Relaxed structures: GaAlAs2

In GaAlAs2, one As atom in 16 was replaced by C or Si. All runs used one cell of 32 atoms, in which the atoms and the lattice relaxed.

C substituting for As in GaAlAs2 (P-4m2), 1 in 16, relaxed in LDA:
{"group": "Fmm2", "cell": {"a": 15.672, "b": 15.681, "c": 11.082}, "sites": [["Al", "8c", 0, 0.1035, 0.3536], ["Al", "8c", 0, 0.1277, 0.8755], ["Al", "16e", 0.2488, 0.1234, 0.8779], ["As", "4a", 0, 0, 0.7492], ["As", "8b", 0.25, 0.25, 0.2492], ["As", "8c", 0, 0.244, 0.2527], ["As", "8d", 0.2444, 0, 0.2478], ["As", "16e", 0.1209, 0.1235, 0.4943], ["As", "16e", 0.1231, 0.1208, 0.0061], ["C", "4a", 0, 0, 0.2514], ["Ga", "8d", 0.1039, 0, 0.1466], ["Ga", "8d", 0.1281, 0, 0.6236], ["Ga", "16e", 0.1229, 0.2491, 0.622]]}

Si substituting for As in GaAlAs2 (P-4m2), 1 in 16, relaxed in LDA:
{"group": "Fmm2", "cell": {"a": 15.884, "b": 15.905, "c": 11.223}, "sites": [["Al", "8d", 0.1236, 0, 0.8764], ["Al", "8d", 0.1247, 0, 0.3742], ["Al", "16e", 0.1246, 0.2498, 0.8754], ["As", "4a", 0, 0, 0.5004], ["As", "8b", 0.25, 0.25, 0.0002], ["As", "8c", 0, 0.2499, 0.0018], ["As", "8d", 0.2497, 0, 0.5002], ["As", "16e", 0.1244, 0.1254, 0.2499], ["As", "16e", 0.1254, 0.1248, 0.7498], ["Ga", "8c", 0, 0.1215, 0.1212], ["Ga", "8c", 0, 0.1248, 0.6254], ["Ga", "16e", 0.2494, 0.125, 0.125], ["Si", "4a", 0, 0, 0.0005]]}
